Relaxed structures: YNi5

In YNi5, one Y atom in 6 was replaced by Ca or Sr. All runs used one cell of 36 atoms, in which the atoms and the lattice relaxed.

Ca substituting for Y in YNi5 (P6/mmm), 1 in 6, spin-polarized, relaxed in PBE:
{"group": "P6/mmm", "cell": {"a": 8.476, "c": 7.916}, "sites": [["Ca", "1a", 0, 0, 0], ["Ni", "6i", 0, 0.5, 0.2507], ["Ni", "6j", 0, 0.3353, 0], ["Ni", "6k", 0, 0.3325, 0.5], ["Ni", "12o", 0.1675, 0.335, 0.2498], ["Y", "1b", 0, 0, 0.5], ["Y", "2c", "1/3", "2/3", 0], ["Y", "2d", "1/3", "2/3", 0.5]]}

Sr substituting for Y in YNi5 (P6/mmm), 1 in 6, spin-polarized, relaxed in PBE:
{"group": "P6/mmm", "cell": {"a": 8.513, "c": 7.916}, "sites": [["Ni", "6i", 0, 0.5, 0.2535], ["Ni", "6j", 0, 0.3415, 0], ["Ni", "6k", 0, 0.3303, 0.5], ["Ni", "12o", 0.1688, 0.3376, 0.2497], ["Sr", "1a", 0, 0, 0], ["Y", "1b", 0, 0, 0.5], ["Y", "2c", "1/3", "2/3", 0], ["Y", "2d", "1/3", "2/3", 0.5]]}
